Relaxed structures: GdAlO3

A uniaxial stress strained GdAlO3 along [1-100]. Positive strain is tensile. Indices refer to the conventional cell of the ordered crystal (R-3c). The atoms and the rest of the lattice relaxed, so that the only stress is the imposed one.

GdAlO3 (R-3c), +1% uniaxial strain along [1-100], spin-polarized, relaxed in PBE (VASP) (doubtful: the cells may differ in a second way, such as a distortion that only some of them made, so their differences needn't come from the stated change):
{"group": "C2/c", "cell": {"a": 9.146, "b": 5.312, "c": 5.29, "beta": 124.07}, "sites": [["Al", "4d", 0.25, 0.25, 0.5], ["Gd", "4e", 0, 0.2597, 0.75], ["O", "4e", 0, 0.1708, 0.25], ["O", "8f", 0.207, 0.484, 0.1909]]}

GdAlO3 (R-3c), +2% uniaxial strain along [1-100], spin-polarized, relaxed in PBE (VASP) (doubtful: the cells may differ in a second way, such as a distortion that only some of them made, so their differences needn't come from the stated change):
{"group": "C2/c", "cell": {"a": 9.145, "b": 5.297, "c": 5.295, "beta": 123.49}, "sites": [["Al", "4d", 0.25, 0.25, 0.5], ["Gd", "4e", 0, 0.2598, 0.75], ["O", "4e", 0, 0.1717, 0.25], ["O", "8f", 0.2075, 0.4802, 0.1874]]}

GdAlO3 (R-3c), +3% uniaxial strain along [1-100], spin-polarized, relaxed in PBE (VASP) (doubtful: the cells may differ in a second way, such as a distortion that only some of them made, so their differences needn't come from the stated change):
{"group": "C2/c", "cell": {"a": 9.15, "b": 5.281, "c": 5.301, "beta": 122.93}, "sites": [["Al", "4d", 0.25, 0.25, 0.5], ["Gd", "4e", 0, 0.26, 0.75], ["O", "4e", 0, 0.1726, 0.25], ["O", "8f", 0.208, 0.4772, 0.1847]]}

GdAlO3 (R-3c), +3% uniaxial strain along [1-100], other dimensions held, spin-polarized, relaxed in PBE (VASP) (doubtful: the cells may differ in a second way, such as a distortion that only some of them made, so their differences needn't come from the stated change):
{"group": "C2/c", "cell": {"a": 9.138, "b": 5.337, "c": 5.332, "beta": 123.15}, "sites": [["Al", "4d", 0.25, 0.25, 0.5], ["Gd", "4e", 0, 0.259, 0.75], ["O", "4e", 0, 0.1713, 0.25], ["O", "8f", 0.2077, 0.4766, 0.1836]]}
